Relaxed structures: GeSi2

In GeSi2, every Si atom was replaced by Sn or Pb. Each began in the structure of GeSi2, and the atoms and the lattice relaxed within its symmetry.

GeSn2 (I-4m2), relaxed in PBE:
{"group": "I-4m2", "cell": {"a": 4.499, "c": 19.125}, "sites": [["Ge", "4e", 0, 0, 0.1702], ["Sn", "2b", 0, 0, 0.5], ["Sn", "2c", 0, 0.5, 0.25], ["Sn", "4f", 0, 0.5, 0.5907]]}
